Relaxed structures: W2Mo2Se5Te3

A uniaxial stress strained W2Mo2Se5Te3 along [11-20]. Positive strain is tensile. The atoms and the rest of the lattice relaxed, so that the only stress is the imposed one.

W2Mo2Se5Te3 (P3m1), -1% uniaxial strain along [11-20], relaxed in rev-vdW-DF2 (VASP):
{"group": "Cm", "cell": {"a": 5.879, "b": 3.354, "c": 26.951, "beta": 90.0}, "sites": [["Mo", "2a", 0.0003, 0, 0.6311], ["Mo", "2a", 0.1665, 0.5, 0.3786], ["Se", "2a", 0.1675, 0.5, 0.0623], ["Se", "2a", 0.1675, 0.5, 0.1857], ["Se", "2a", 0.1679, 0.5, 0.6919], ["Se", "2a", 0.4989, 0.5, 0.8082], ["Se", "2a", 0.4989, 0.5, 0.4394], ["Te", "2a", 0.1678, 0.5, 0.561], ["Te", "2a", 0.499, 0.5, 0.3084], ["Te", "2a", 0.499, 0.5, 0.9399], ["W", "2a", 0.0001, 0, 0.124], ["W", "2a", 0.1665, 0.5, 0.8695]]}

W2Mo2Se5Te3 (P3m1), -2% uniaxial strain along [11-20], relaxed in rev-vdW-DF2 (VASP):
{"group": "Cm", "cell": {"a": 5.89, "b": 3.32, "c": 27.004, "beta": 90.01}, "sites": [["Mo", "2a", 0.0005, 0, 0.6311], ["Mo", "2a", 0.1667, 0.5, 0.3785], ["Se", "2a", 0.1687, 0.5, 0.0623], ["Se", "2a", 0.1688, 0.5, 0.1857], ["Se", "2a", 0.169, 0.5, 0.692], ["Se", "2a", 0.4973, 0.5, 0.8082], ["Se", "2a", 0.4983, 0.5, 0.4394], ["Te", "2a", 0.1688, 0.5, 0.5609], ["Te", "2a", 0.4975, 0.5, 0.94], ["Te", "2a", 0.4982, 0.5, 0.3083], ["W", "2a", 0.0005, 0, 0.124], ["W", "2a", 0.1658, 0.5, 0.8695]]}

W2Mo2Se5Te3 (P3m1), -3% uniaxial strain along [11-20], relaxed in rev-vdW-DF2 (VASP):
{"group": "Cm", "cell": {"a": 5.9, "b": 3.286, "c": 27.055, "beta": 90.01}, "sites": [["Mo", "2a", 0.0005, 0, 0.6311], ["Mo", "2a", 0.1657, 0.5, 0.3785], ["Se", "2a", 0.1699, 0.5, 0.692], ["Se", "2a", 0.17, 0.5, 0.0622], ["Se", "2a", 0.1701, 0.5, 0.1858], ["Se", "2a", 0.4964, 0.5, 0.4395], ["Se", "2a", 0.4968, 0.5, 0.8082], ["Te", "2a", 0.1697, 0.5, 0.5608], ["Te", "2a", 0.4965, 0.5, 0.3082], ["Te", "2a", 0.4971, 0.5, 0.9401], ["W", "2a", 0.0011, 0, 0.124], ["W", "2a", 0.1663, 0.5, 0.8696]]}

W2Mo2Se5Te3 (P3m1), -3% uniaxial strain along [11-20], other dimensions held, relaxed in rev-vdW-DF2 (VASP):
{"group": "Cm", "cell": {"a": 5.868, "b": 3.286, "c": 26.924, "beta": 90.0}, "sites": [["Mo", "2a", 0.0007, 0, 0.3689], ["Mo", "2a", 0.1665, 0.5, 0.6214], ["Se", "2a", 0.1689, 0.5, 0.9382], ["Se", "2a", 0.1689, 0.5, 0.8138], ["Se", "2a", 0.1697, 0.5, 0.3076], ["Se", "2a", 0.4971, 0.5, 0.1922], ["Se", "2a", 0.4975, 0.5, 0.5601], ["Te", "2a", 0.1697, 0.5, 0.4397], ["Te", "2a", 0.4971, 0.5, 0.0594], ["Te", "2a", 0.4976, 0.5, 0.6922], ["W", "2a", 0.0003, 0, 0.876], ["W", "2a", 0.1661, 0.5, 0.1304]]}
